Relaxed structures: YGaAl2O6

The Y and Ga atoms of YGaAl2O6 were arranged in different patterns on the sites that they share. All patterns used one cell of 20 atoms with 4 of these sites, and the atoms and the lattice relaxed.

YGaAl2O6 (R3), R3 order with 100% unlike pairs, relaxed in PBE (VASP):
{"group": "R3", "cell": {"a": 5.152, "c": 13.492}, "sites": [["Al", "3a", 0, 0, 0.4001], ["Al", "3a", 0, 0, 0.606], ["Ga", "3a", 0, 0, 0.0997], ["O", "9b", 0.0006, 0.6551, 0.3388], ["O", "9b", 0.0876, 0.3666, 0.1672], ["Y", "3a", 0, 0, 0.8761]]}

YGaAl2O6 (R32), R3 order with 75% unlike pairs, relaxed in PBE (VASP):
{"group": "R32", "cell": {"a": 5.151, "c": 27.29}, "sites": [["Al", "6c", 0, 0, 0.1999], ["Al", "6c", 0, 0, 0.3039], ["Ga", "6c", 0, 0, 0.4496], ["O", "9d", 0, 0.3322, 0], ["O", "9e", 0, 0.3266, 0.5], ["O", "18f", 0.035, 0.6191, 0.9148], ["Y", "6c", 0, 0, 0.0601]]}

YGaAl2O6 (R32), R3 order with 25% unlike pairs, relaxed in PBE (VASP):
{"group": "R32", "cell": {"a": 5.167, "c": 27.561}, "sites": [["Al", "6c", 0, 0, 0.0508], ["Al", "6c", 0, 0, 0.4475], ["Ga", "6c", 0, 0, 0.3081], ["O", "9d", 0, 0.7078, 0], ["O", "9e", 0, 0.732, 0.5], ["O", "18f", 0.0023, 0.3385, 0.2539], ["Y", "6c", 0, 0, 0.2005]]}
